Monoclinic SnCN2H5IBr2 from first principles

This crystal was derived from SnCN2H5I3 (Amm2) by replacing 66.7% of the I by Br in an ordered pattern.

Method
VASP relaxed the cell in LDA, with PBE PAW potentials (H, C, N, Br, Sn_d, I), a 520 eV cutoff, Gaussian smearing of 0.02 eV. That geometry also served for the hybrid HSE06@PBE (GPAW).

Computing times, on virtual CPUs of a shared server
Method | k-points | One run
LDA (VASP) | 4×4×4 | not given
HSE06@PBE (GPAW) | 2×2×2 | 1.7 min on 2 CPUs
One run is the wall time to compute the 12-atom cell from scratch, at fixed geometry with those k-points, plus any analysis of its bands, orbitals and charges, which differs between methods.

A machine-learned potential finds that this structure, once disturbed, distorts and gains at least 17 meV per atom. Spin-orbit coupling is left out of the properties listed below, though the crystal holds I. The formation energy's elemental references include the Br2 molecule, diamond-cubic C and the I2 molecule.

Properties
Band gap (eV): LDA gives 0.93, HSE06@PBE gives 1.54
Formation energy (eV/atom): LDA gives −0.629
Volume per atom (Å³): LDA gives 17.74
Harmonic-mean hole mass (m_e): LDA gives 0.15

In LDA the gap is nearly direct; the valence edge is mainly Sn s, Br p and I p; the conduction edge is mainly Sn p. The machine-learned potential PET-MAD-S 1.6 disagrees on the volume per atom, giving 19.68 Å³.

Stability
At 0 K, the machine-learned potential PET-MAD-S 1.6 finds it unstable, with imaginary vibration at the zone centre (down to 163i cm⁻¹).

Structure
data_SnCN2H5IBr2
_symmetry_space_group_name_H-M 'Pm'
_symmetry_Int_Tables_number 6
_cell_length_a 5.807
_cell_length_b 5.934
_cell_length_c 6.194
_cell_angle_alpha 90
_cell_angle_beta 94.06
_cell_angle_gamma 90
loop_
_atom_site_label
_atom_site_fract_x
_atom_site_fract_y
_atom_site_fract_z
H1 0.717 0.2069 0.2769
H2 0.9368 0.3342 0.1302
H3 0.0837 0 0.0231
C1 0.9332 0 0.1217
N1 0.8496 0.1936 0.1756
Sn1 0.3525 0.5 0.5698
Br1 0.8172 0.5 0.6284
I1 0.3354 0.5 0.0563
Br2 0.398 0 0.5085